Relaxed structures: Y4AuGaO

One point defect at a time was put into Y4AuGaO: Y vacancy (next to 1 Au and 1 O); Au vacancy. The perfect cell has 28 atoms. Its lattice was held, and the atoms relaxed.

Y4AuGaO (P21/m), relaxed in r2SCAN:
{"group": "P2_1/m", "cell": {"a": 6.601, "b": 6.591, "c": 8.041, "beta": 114.23}, "sites": [["Au", "2e", 0.121, 0.75, 0.2418], ["Ga", "2e", 0.3764, 0.75, 0.753], ["O", "2e", 0.2543, 0.25, 0.5086], ["Y", "2c", 0, 0, 0.5], ["Y", "2d", 0.5, 0, 0.5], ["Y", "2e", 0.0667, 0.25, 0.1336], ["Y", "2e", 0.4271, 0.25, 0.8542]]}

Y4AuGaO (P21/m), relaxed in PBEsol:
{"group": "P2_1/m", "cell": {"a": 6.531, "b": 6.521, "c": 7.972, "beta": 114.17}, "sites": [["Au", "2e", 0.1204, 0.75, 0.2406], ["Ga", "2e", 0.3766, 0.75, 0.7534], ["O", "2e", 0.2536, 0.25, 0.5072], ["Y", "2c", 0, 0, 0.5], ["Y", "2d", 0.5, 0, 0.5], ["Y", "2e", 0.0681, 0.25, 0.1362], ["Y", "2e", 0.4268, 0.25, 0.8538]]}

A neutral Y vacancy (next to 1 Au and 1 O) in Y4AuGaO (P21/m), 28-atom cell, relaxed in r2SCAN:
27
Lattice="3.3009 -7.3325 0 6.6013 -0.0002 6.5906 -6.6013 0.0002 6.5906" pbc="T T T"
Au 0.023 -1.788 1.648
Y 1.663 -3.764 3.271
Y 4.931 -3.723 3.277
Y -1.63 -3.641 3.282
Y -0.005 -6.26 4.94
Y 6.597 -6.26 4.945
O 0.003 -3.739 4.942
O 6.605 -3.739 4.944
Ga 3.303 -1.819 4.917
Y 0.001 -0.998 4.868
Ga -3.299 -1.819 4.969
Au 3.302 -5.549 5.098
Y 8.264 -3.764 6.615
Y -1.67 -3.723 6.608
Y 1.645 -3.619 6.598
Y 4.972 -3.642 6.604
Y 3.312 -6.392 8.238
Ga 6.457 -5.551 8.238
Ga 0.127 -5.512 8.238
O -3.306 -3.46 8.238
O 3.304 -3.479 8.238
Au -0.026 -1.8 8.238
Y -3.435 -1.066 8.238
Y 3.427 -1.048 8.238
Y 1.645 -3.619 9.879
Au 3.302 -5.549 11.378
Y 0.001 -0.998 11.609

A neutral Y vacancy (next to 1 Au and 1 O) in Y4AuGaO (P21/m), 28-atom cell, relaxed in PBEsol:
27
Lattice="3.2663 -7.2739 0 6.5309 -0.0008 6.5205 -6.5309 0.0008 6.5205" pbc="T T T"
Au 0.022 -1.742 1.63
Y 1.641 -3.711 3.237
Y 4.878 -3.705 3.246
Y -1.612 -3.604 3.248
Y -0.002 -1.017 4.843
Y -0.002 -6.202 4.877
Y 6.529 -6.203 4.904
O 0.001 -3.7 4.891
O 6.532 -3.701 4.89
Ga -3.262 -1.8 4.916
Ga 3.269 -1.801 4.865
Au 3.261 -5.52 5.046
Y -1.653 -3.704 6.535
Y 8.172 -3.711 6.543
Y 1.629 -3.599 6.525
Y 4.919 -3.605 6.532
Y 3.284 -6.326 8.151
Ga 0.116 -5.474 8.151
Ga 6.403 -5.509 8.151
O 3.268 -3.469 8.151
O -3.269 -3.423 8.151
Au -0.025 -1.777 8.151
Y -3.353 -1.065 8.151
Y 3.362 -1.051 8.151
Y 1.629 -3.599 9.777
Au 3.261 -5.52 11.255
Y -0.002 -1.017 11.458

A neutral Au vacancy in Y4AuGaO (P21/m), 28-atom cell, relaxed in r2SCAN:
27
Lattice="3.3009 -7.3325 0 6.6013 -0.0002 6.5906 -6.6013 0.0002 6.5906" pbc="T T T"
Y 3.38 -6.304 1.648
Au 0.005 -1.777 1.648
Y 1.65 -3.735 3.305
Y 6.606 -6.267 4.843
Y -0.008 -0.988 4.758
Au 3.291 -5.554 4.926
Ga -3.3 -1.803 4.945
Ga 3.301 -1.803 4.941
Y 0.005 -6.267 5.043
O -0.003 -3.664 4.955
Y 4.919 -3.776 6.588
Y 8.251 -3.735 6.581
Y 1.646 -3.579 6.612
Y -1.624 -3.543 6.608
Y 3.228 -6.902 8.238
Ga 0.021 -5.505 8.238
Ga 6.592 -5.52 8.238
O -3.286 -3.569 8.238
O 3.284 -3.385 8.238
Y -3.5 -1.068 8.238
Y 3.533 -1.045 8.238
Y 4.919 -3.776 9.889
Y 1.646 -3.579 9.865
Y -1.624 -3.543 9.868
O -0.003 -3.664 11.521
Au 3.291 -5.554 11.55
Y -0.008 -0.988 11.718

A neutral Au vacancy in Y4AuGaO (P21/m), 28-atom cell, relaxed in PBEsol:
27
Lattice="3.2663 -7.2739 0 6.5309 -0.0008 6.5205 -6.5309 0.0008 6.5205" pbc="T T T"
Y 3.342 -6.245 1.63
Au 0.005 -1.764 1.63
Y 1.634 -3.709 3.269
Y -0.009 -0.998 4.709
Y 6.535 -6.207 4.794
Au 3.255 -5.522 4.885
O -0.002 -3.633 4.902
Ga -3.262 -1.784 4.894
Ga 3.269 -1.785 4.887
Y 0.004 -6.207 4.986
Y 4.868 -3.743 6.517
Y 8.165 -3.71 6.512
Y -1.607 -3.521 6.539
Y 1.628 -3.545 6.54
Y 3.191 -6.747 8.151
Ga 0.029 -5.467 8.151
Ga 6.514 -5.488 8.151
O -3.251 -3.556 8.151
O 3.25 -3.385 8.151
Y -3.46 -1.065 8.151
Y 3.495 -1.041 8.151
Y 4.868 -3.743 9.784
Y -1.607 -3.521 9.763
Y 1.628 -3.545 9.761
Au 3.255 -5.522 11.417
O -0.002 -3.633 11.399
Y -0.009 -0.998 11.593
